Relaxed structures: ZnSiP2

Biaxial strain was applied to ZnSiP2 in the (100) plane. Positive strain is tensile. The atoms and the rest of the lattice relaxed, so that the only stress is the imposed one.

ZnSiP2 (I-42d), -1% biaxial strain in the (100) plane, relaxed in r2SCAN (VASP):
{"group": "I2_12_12_1", "cell": {"a": 5.319, "b": 5.42, "c": 10.351}, "sites": [["P", "4a", 0.2336, 0.5, 0.25], ["P", "4b", 0.25, 0.0179, 0], ["Si", "4c", 0, 0.25, 0.1253], ["Zn", "4c", 0, 0.25, 0.6245]]}

ZnSiP2 (I-42d), -1% biaxial strain in the (100) plane, relaxed in PBEsol (Quantum ESPRESSO):
{"group": "I2_12_12_1", "cell": {"a": 5.297, "b": 5.4, "c": 10.334}, "sites": [["P", "4a", 0.2363, 0.5, 0.25], ["P", "4b", 0.25, 0.0154, 0], ["Si", "4c", 0, 0.25, 0.1253], ["Zn", "4c", 0, 0.25, 0.6245]]}

ZnSiP2 (I-42d), +1% biaxial strain in the (100) plane, relaxed in r2SCAN (VASP):
{"group": "I2_12_12_1", "cell": {"a": 5.326, "b": 5.427, "c": 10.56}, "sites": [["P", "4a", 0.2332, 0, 0.25], ["P", "4b", 0.25, 0.4818, 0], ["Si", "4c", 0, 0.25, 0.1253], ["Zn", "4c", 0, 0.25, 0.6246]]}

ZnSiP2 (I-42d), +1% biaxial strain in the (100) plane, relaxed in PBEsol (Quantum ESPRESSO):
{"group": "I2_12_12_1", "cell": {"a": 5.301, "b": 5.404, "c": 10.543}, "sites": [["P", "4a", 0.236, 0, 0.25], ["P", "4b", 0.25, 0.4844, 0], ["Si", "4c", 0, 0.25, 0.1253], ["Zn", "4c", 0, 0.25, 0.6245]]}

ZnSiP2 (I-42d), +2% biaxial strain in the (100) plane, relaxed in r2SCAN (VASP):
{"group": "I2_12_12_1", "cell": {"a": 5.279, "b": 5.48, "c": 10.665}, "sites": [["P", "4a", 0.2337, 0, 0.25], ["P", "4b", 0.25, 0.481, 0], ["Si", "4c", 0, 0.25, 0.1255], ["Zn", "4c", 0, 0.25, 0.6243]]}

ZnSiP2 (I-42d), +2% biaxial strain in the (100) plane, relaxed in PBEsol (Quantum ESPRESSO):
{"group": "I2_12_12_1", "cell": {"a": 5.251, "b": 5.458, "c": 10.648}, "sites": [["P", "4a", 0.2366, 0, 0.25], ["P", "4b", 0.25, 0.4836, 0], ["Si", "4c", 0, 0.25, 0.1256], ["Zn", "4c", 0, 0.25, 0.6241]]}

ZnSiP2 (I-42d), +2% biaxial strain in the (100) plane, other dimensions held, relaxed in r2SCAN (VASP):
{"group": "I2_12_12_1", "cell": {"a": 5.373, "b": 5.48, "c": 10.665}, "sites": [["P", "4a", 0.2323, 0, 0.25], ["P", "4b", 0.25, 0.4809, 0], ["Si", "4c", 0, 0.25, 0.1252], ["Zn", "4c", 0, 0.25, 0.6247]]}

ZnSiP2 (I-42d), +2% biaxial strain in the (100) plane, other dimensions held, relaxed in PBEsol (Quantum ESPRESSO):
{"group": "I2_12_12_1", "cell": {"a": 5.351, "b": 5.458, "c": 10.648}, "sites": [["P", "4a", 0.235, 0, 0.25], ["P", "4b", 0.25, 0.4836, 0], ["Si", "4c", 0, 0.25, 0.1253], ["Zn", "4c", 0, 0.25, 0.6247]]}
